Relaxed structures: AuCu2Sn

Biaxial strain was applied to AuCu2Sn in the (001) plane. Positive strain is tensile. Indices refer to the conventional cell of the ordered crystal (Amm2). On the hexagonal axes of the simpler crystal in which Cu and Au aren't told apart, (001) is of the type {10-10}. The atoms and the rest of the lattice relaxed, so that the only stress is the imposed one.

AuCu2Sn (Amm2), -1% biaxial strain in the (001) plane, relaxed in PBE (VASP):
{"group": "Amm2", "cell": {"a": 4.309, "b": 5.887, "c": 10.426}, "sites": [["Au", "4e", 0.5, 0.2428, 0.9259], ["Cu", "2a", 0, 0, 0.8384], ["Cu", "2b", 0.5, 0, 0.1489], ["Cu", "4d", 0, 0.2285, 0.0864], ["Sn", "2a", 0, 0, 0.32], ["Sn", "2b", 0.5, 0, 0.6683]]}

AuCu2Sn (Amm2), -0.5% biaxial strain in the (001) plane, relaxed in PBE (VASP):
{"group": "Amm2", "cell": {"a": 4.331, "b": 5.917, "c": 10.332}, "sites": [["Au", "4e", 0.5, 0.2418, 0.9254], ["Cu", "2a", 0, 0, 0.8375], ["Cu", "2b", 0.5, 0, 0.1503], ["Cu", "4d", 0, 0.2273, 0.0862], ["Sn", "2a", 0, 0, 0.3215], ["Sn", "2b", 0.5, 0, 0.6676]]}

AuCu2Sn (Amm2), +0.5% biaxial strain in the (001) plane, relaxed in PBE (VASP):
{"group": "Amm2", "cell": {"a": 4.374, "b": 5.977, "c": 10.145}, "sites": [["Au", "4e", 0.5, 0.24, 0.9246], ["Cu", "2a", 0, 0, 0.8352], ["Cu", "2b", 0.5, 0, 0.1532], ["Cu", "4d", 0, 0.2246, 0.0857], ["Sn", "2a", 0, 0, 0.3247], ["Sn", "2b", 0.5, 0, 0.6662]]}

AuCu2Sn (Amm2), +1% biaxial strain in the (001) plane, relaxed in PBE (VASP):
{"group": "Amm2", "cell": {"a": 4.396, "b": 6.006, "c": 10.055}, "sites": [["Au", "4e", 0.5, 0.239, 0.9242], ["Cu", "2a", 0, 0, 0.8341], ["Cu", "2b", 0.5, 0, 0.1547], ["Cu", "4d", 0, 0.2234, 0.0855], ["Sn", "2a", 0, 0, 0.3263], ["Sn", "2b", 0.5, 0, 0.6655]]}

AuCu2Sn (Amm2), +1% biaxial strain in the (001) plane, other dimensions held, relaxed in PBE (VASP):
{"group": "Amm2", "cell": {"a": 4.396, "b": 6.006, "c": 10.236}, "sites": [["Au", "4e", 0.5, 0.2402, 0.925], ["Cu", "2a", 0, 0, 0.8369], ["Cu", "2b", 0.5, 0, 0.1519], ["Cu", "4d", 0, 0.2232, 0.0852], ["Sn", "2a", 0, 0, 0.3241], ["Sn", "2b", 0.5, 0, 0.6666]]}
